Relaxed structures: Zr2Ir2CoNiAl2

In Zr2Ir2CoNiAl2, a fraction x of the Co atoms was replaced by Fe. Every composition used one cell of 16 atoms with 2 of these sites, and the atoms and the lattice relaxed.

Zr2Ir2CoNiAl2 (P-4m2), spin-polarized, relaxed in PBEsol (VASP):
{"group": "P-4m2", "cell": {"a": 4.375, "c": 6.202}, "sites": [["Al", "2g", 0, 0.5, 0.2492], ["Co", "1a", 0, 0, 0], ["Ir", "1b", 0.5, 0.5, 0], ["Ir", "1d", 0, 0, 0.5], ["Ni", "1c", 0.5, 0.5, 0.5], ["Zr", "2g", 0, 0.5, 0.7498]]}

Zr2Ir2CoNiAl2 (P-4m2), spin-polarized, relaxed in GAM (VASP):
{"group": "P-4m2", "cell": {"a": 4.421, "c": 6.259}, "sites": [["Al", "2g", 0, 0.5, 0.2483], ["Co", "1a", 0, 0, 0], ["Ir", "1b", 0.5, 0.5, 0], ["Ir", "1d", 0, 0, 0.5], ["Ni", "1c", 0.5, 0.5, 0.5], ["Zr", "2g", 0, 0.5, 0.75]]}

Zr2Ir2CoNiAl2 (P-4m2), spin-polarized, relaxed in WC (GPAW):
{"group": "P-4m2", "cell": {"a": 4.381, "c": 6.213}, "sites": [["Al", "2g", 0, 0.5, 0.2492], ["Co", "1a", 0, 0, 0], ["Ir", "1b", 0.5, 0.5, 0], ["Ir", "1d", 0, 0, 0.5], ["Ni", "1c", 0.5, 0.5, 0.5], ["Zr", "2g", 0, 0.5, 0.7497]]}

Zr4Ir4FeCoNi2Al4 (I-42m), spin-polarized, relaxed in GAM (VASP) (doubtful):
{"group": "I-42m", "cell": {"a": 6.248, "c": 12.566}, "sites": [["Al", "8i", 0.25, 0.25, 0.3761], ["Co", "2b", 0, 0, 0.5], ["Fe", "2a", 0, 0, 0], ["Ir", "4c", 0, 0.5, 0], ["Ir", "4e", 0, 0, 0.2502], ["Ni", "4d", 0, 0.5, 0.25], ["Zr", "8i", 0.2497, 0.2497, 0.625]]}

Zr4Ir4FeCoNi2Al4 (I-42m), spin-polarized, relaxed in WC (GPAW):
{"group": "I-42m", "cell": {"a": 6.173, "c": 12.479}, "sites": [["Al", "8i", 0.2498, 0.2498, 0.8757], ["Co", "2b", 0, 0, 0.5], ["Fe", "2a", 0, 0, 0], ["Ir", "4c", 0, 0.5, 0], ["Ir", "4e", 0, 0, 0.2501], ["Ni", "4d", 0, 0.5, 0.25], ["Zr", "8i", 0.2494, 0.2494, 0.1249]]}

Zr2Ir2FeNiAl2 (P-4m2), spin-polarized, relaxed in PBEsol (VASP):
{"group": "P-4m2", "cell": {"a": 4.365, "c": 6.185}, "sites": [["Al", "2g", 0, 0.5, 0.2489], ["Fe", "1a", 0, 0, 0], ["Ir", "1b", 0.5, 0.5, 0], ["Ir", "1d", 0, 0, 0.5], ["Ni", "1c", 0.5, 0.5, 0.5], ["Zr", "2g", 0, 0.5, 0.7503]]}

Zr2Ir2FeNiAl2 (P-4m2), spin-polarized, relaxed in GAM (VASP) (doubtful):
{"group": "P-4m2", "cell": {"a": 4.432, "c": 6.281}, "sites": [["Al", "2g", 0, 0.5, 0.2478], ["Fe", "1a", 0, 0, 0], ["Ir", "1b", 0.5, 0.5, 0], ["Ir", "1d", 0, 0, 0.5], ["Ni", "1c", 0.5, 0.5, 0.5], ["Zr", "2g", 0, 0.5, 0.7491]]}
